Relaxed structures: Cd3Hg2Se4Te

In Cd3Hg2Se4Te, one Hg atom in 6 (next to 2 Se and 2 Te) was replaced by Al or Cu. All runs used one cell of 30 atoms, in which the atoms and the lattice relaxed.

Cd3Hg2Se4Te (P1), relaxed in r2SCAN:
30
Lattice="-1.6899 -4.4179 5.9778 1.6887 -8.8338 -5.9767 9.7694 2.209 5.9927" pbc="T T T"
Se 3.436 -8.834 -3.857
Cd 2.958 -6.625 -2.445
Se 0.492 -11.043 -1.447
Se 0.492 -6.626 -1.447
Se 0.493 -2.208 -1.447
Cd 7.081 -6.626 -1.26
Se 4.6 -6.626 -0.332
Cd 0.148 -8.834 0.005
Cd 0.148 -4.417 0.005
Te 8.916 -6.625 0.888
Hg 4.283 -8.834 1.162
Hg 4.283 -4.417 1.162
Se 1.746 -8.835 2.12
Se 1.747 -4.417 2.12
Hg 8.46 -8.833 2.552
Hg 8.461 -4.416 2.552
Se 5.876 -8.835 3.308
Se 5.877 -4.418 3.308
Se 5.877 -0.001 3.307
Cd 1.269 -6.626 3.532
Cd 1.269 -2.209 3.532
Cd 5.392 -6.626 4.717
Cd 5.392 -2.209 4.717
Se 2.91 -6.626 5.645
Se 2.91 -2.209 5.645
Cd -1.541 -4.417 5.982
Te 7.226 -6.625 6.866
Te 7.227 -2.208 6.865
Hg 2.594 -4.417 7.139
Hg 6.771 -4.416 8.529

Cd3Hg2Se4Te (P1), relaxed in PBEsol:
30
Lattice="-1.6831 -4.3651 5.9501 1.6806 -8.7271 -5.9484 9.6838 2.1831 5.9522" pbc="T T T"
Se 3.415 -8.727 -3.845
Cd 2.938 -6.545 -2.433
Se 0.487 -10.91 -1.444
Se 0.487 -6.546 -1.444
Se 0.488 -2.181 -1.445
Cd 7.028 -6.545 -1.259
Se 4.566 -6.546 -0.339
Cd 0.144 -8.727 0.01
Cd 0.145 -4.363 0.009
Te 8.844 -6.544 0.873
Hg 4.24 -8.727 1.148
Hg 4.241 -4.363 1.147
Se 1.732 -8.728 2.105
Se 1.733 -4.364 2.104
Hg 8.381 -8.726 2.544
Hg 8.382 -4.362 2.544
Se 5.826 -8.729 3.279
Se 5.827 -4.365 3.278
Se 5.828 0 3.278
Cd 1.256 -6.546 3.516
Cd 1.256 -2.182 3.516
Cd 5.345 -6.546 4.691
Cd 5.346 -2.182 4.69
Se 2.884 -6.547 5.611
Se 2.885 -2.183 5.61
Cd -1.538 -4.364 5.959
Te 7.161 -6.546 6.822
Te 7.162 -2.181 6.822
Hg 2.558 -4.364 7.097
Hg 6.7 -4.363 8.493

Cd3Hg2Se4Te (started in P1), relaxed in HSE06:
{"group": "Cm", "cell": {"a": 22.929, "b": 4.418, "c": 6.222, "beta": 105.74}, "sites": [["Cd", "2a", 0.2065, 0, 0.2006], ["Cd", "2a", 0.4009, 0, 0.3933], ["Cd", "2a", 0.4938, 0.5, 0.9876], ["Hg", "2a", 0.0997, 0.5, 0.6228], ["Hg", "2a", 0.2991, 0.5, 0.7922], ["Se", "2a", 0.2028, 0.5, 0.9561], ["Se", "2a", 0.3032, 0, 0.5513], ["Se", "2a", 0.3977, 0.5, 0.1486], ["Se", "2a", 0.4968, 0, 0.7498], ["Te", "2a", 0.1002, 0, 0.3476]]}

Cd3Hg2Se4Te (started in P1), relaxed in B3LYP:
{"group": "Cm", "cell": {"a": 23.344, "b": 4.495, "c": 6.333, "beta": 105.74}, "sites": [["Cd", "2a", 0.0062, 0, 0.9999], ["Cd", "2a", 0.0993, 0.5, 0.5932], ["Cd", "2a", 0.2937, 0.5, 0.7876], ["Hg", "2a", 0.2004, 0, 0.1952], ["Hg", "2a", 0.4005, 0, 0.4216], ["Se", "2a", 0.0036, 0.5, 0.7573], ["Se", "2a", 0.1016, 0, 0.354], ["Se", "2a", 0.1972, 0.5, 0.9437], ["Se", "2a", 0.2972, 0, 0.5516], ["Te", "2a", 0.3999, 0.5, 0.146]]}

Al substituting for Hg (next to 2 Se and 2 Te) in Cd3Hg2Se4Te (P1), 1 in 6, relaxed in r2SCAN:
30
Lattice="-1.6823 -4.4132 5.9819 1.6947 -8.8341 -5.9841 9.7338 2.1998 5.994" pbc="T T T"
Se 3.384 -8.807 -3.898
Cd 3 -6.604 -2.438
Se 0.535 -6.59 -1.393
Se 0.515 -2.217 -1.45
Cd 7.151 -6.673 -1.267
Se 4.675 -6.552 -0.356
Cd 0.159 -8.826 -0.006
Cd 0.13 -4.381 0.048
Cd 0.073 -0.049 0.003
Hg 4.323 -8.797 1.031
Te 8.84 -6.732 1.058
Hg 4.268 -4.371 1.191
Se 1.805 -8.853 2.067
Se 1.726 -4.413 2.141
Al 8.427 -8.859 2.57
Hg 8.425 -4.365 2.677
Se 6.109 -8.875 3.249
Se 5.83 -0.022 3.275
Se 5.857 -4.39 3.363
Cd 1.298 -6.662 3.501
Cd 1.203 -2.183 3.48
Se 10.031 -8.872 4.4
Cd 5.465 -6.655 4.696
Cd 5.313 -2.174 4.749
Se 2.973 -6.671 5.573
Se 2.818 -2.225 5.61
Te 7.23 -6.643 6.893
Te 7.145 -2.1 6.981
Hg 2.552 -4.482 7.069
Hg 6.723 -4.451 8.587

Al substituting for Hg (next to 2 Se and 2 Te) in Cd3Hg2Se4Te (P1), 1 in 6, relaxed in PBEsol:
30
Lattice="-1.6689 -4.3722 5.9365 1.6815 -8.7519 -5.9385 9.6442 2.179 5.9448" pbc="T T T"
Se 3.363 -8.724 -3.868
Cd 2.967 -6.544 -2.418
Se 0.522 -6.529 -1.387
Se 0.508 -2.198 -1.446
Cd 7.078 -6.615 -1.257
Se 4.623 -6.503 -0.346
Cd 0.16 -8.742 -0.002
Cd 0.13 -4.339 0.048
Cd 0.076 -0.051 0.003
Hg 4.291 -8.725 1.049
Te 8.762 -6.659 1.033
Hg 4.231 -4.337 1.172
Se 1.794 -8.769 2.055
Se 1.718 -4.373 2.122
Al 8.349 -8.776 2.548
Hg 8.347 -4.336 2.641
Se 6.023 -8.789 3.226
Se 5.781 -0.021 3.241
Se 5.801 -4.351 3.327
Cd 1.286 -6.598 3.478
Cd 1.192 -2.163 3.453
Se 9.956 -8.788 4.379
Cd 5.412 -6.586 4.667
Cd 5.268 -2.154 4.705
Se 2.94 -6.601 5.54
Se 2.796 -2.201 5.567
Te 7.166 -6.584 6.837
Te 7.08 -2.09 6.911
Hg 2.526 -4.428 7.019
Hg 6.666 -4.402 8.506

Al substituting for Hg (next to 2 Se and 2 Te) in Cd3Hg2Se4Te (P1), 1 in 6, relaxed in HSE06:
30
Lattice="-1.6949 -4.4261 5.9878 1.6943 -8.8503 -5.9867 9.7344 2.2126 5.9843" pbc="T T T"
Se 3.391 -8.826 -3.899
Cd 2.989 -6.616 -2.44
Se 0.494 -2.222 -1.462
Se 0.505 -6.61 -1.412
Cd 7.147 -6.673 -1.278
Se 4.671 -6.576 -0.357
Cd 0.137 -8.835 0
Cd 0.131 -4.393 0.038
Cd 0.082 -0.053 0.002
Hg 4.291 -8.817 1.038
Te 8.844 -6.757 1.051
Hg 4.268 -4.392 1.167
Se 1.781 -8.866 2.078
Se 1.732 -4.429 2.13
Al 8.422 -8.87 2.579
Hg 8.415 -4.395 2.631
Se 6.099 -8.881 3.253
Se 5.86 -4.396 3.347
Se 5.84 -0.011 3.271
Cd 1.287 -6.667 3.518
Cd 1.221 -2.199 3.483
Se 10.035 -8.88 4.401
Cd 5.446 -6.651 4.697
Cd 5.327 -2.174 4.737
Se 2.955 -6.673 5.605
Se 2.834 -2.225 5.622
Te 7.209 -6.655 6.904
Te 7.148 -2.089 6.99
Hg 2.54 -4.469 7.072
Hg 6.709 -4.443 8.556

Cu substituting for Hg (next to 2 Se and 2 Te) in Cd3Hg2Se4Te (P1), 1 in 6, spin-polarized, relaxed in r2SCAN:
30
Lattice="-1.6867 -4.3607 5.9576 1.6817 -8.7109 -5.9513 9.6916 2.1794 5.9549" pbc="T T T"
Se 3.377 -8.703 -3.871
Cd 2.947 -6.526 -2.406
Se 0.472 -6.525 -1.431
Cd 7.095 -6.508 -1.234
Se 4.607 -6.538 -0.319
Cd 0.167 -8.77 -0.04
Cd 0.068 -4.337 0.026
Te 8.813 -6.753 0.997
Hg 4.349 -8.723 1.246
Hg 4.251 -4.351 1.178
Se 1.765 -8.736 2.077
Se 1.716 -4.35 2.1
Hg 8.422 -4.424 2.477
Cu 8.374 -8.712 2.6
Se 6.061 -8.741 3.266
Se 5.859 -4.344 3.311
Se 5.823 0.006 3.263
Cd 1.252 -6.555 3.501
Cd 1.158 -2.17 3.518
Se 10.013 -8.736 4.362
Se -1.204 -6.531 4.498
Cd 5.389 -6.581 4.661
Cd 5.354 -2.158 4.737
Se 2.911 -6.554 5.592
Se 2.849 -2.164 5.594
Cd -1.618 -4.324 5.94
Te 7.184 -6.527 6.839
Te 7.111 -1.961 6.94
Hg 2.537 -4.359 7.083
Hg 6.706 -4.271 8.45

Cu substituting for Hg (next to 2 Se and 2 Te) in Cd3Hg2Se4Te (P1), 1 in 6, spin-polarized, relaxed in PBEsol:
30
Lattice="-1.6738 -4.326 5.8925 1.6639 -8.6514 -5.8949 9.6035 2.1713 5.8926" pbc="T T T"
Se 3.342 -8.642 -3.839
Cd 2.919 -6.482 -2.385
Se 0.465 -6.477 -1.422
Cd 7.04 -6.458 -1.227
Se 4.57 -6.489 -0.319
Cd 0.159 -8.706 -0.047
Cd 0.054 -4.308 0.023
Te 8.73 -6.705 0.99
Hg 4.297 -8.658 1.217
Hg 4.207 -4.316 1.158
Se 1.746 -8.669 2.052
Se 1.699 -4.316 2.074
Hg 8.345 -4.386 2.442
Cu 8.287 -8.644 2.571
Se 6.004 -8.671 3.221
Se 5.776 0.009 3.232
Se 5.807 -4.309 3.267
Cd 1.236 -6.503 3.462
Cd 1.147 -2.153 3.482
Se 9.913 -8.661 4.303
Se -1.201 -6.481 4.449
Cd 5.34 -6.53 4.603
Cd 5.319 -2.144 4.691
Se 2.883 -6.497 5.533
Se 2.829 -2.146 5.535
Cd -1.618 -4.287 5.87
Te 7.116 -6.474 6.759
Te 7.045 -1.933 6.876
Hg 2.507 -4.321 7.012
Hg 6.645 -4.238 8.352
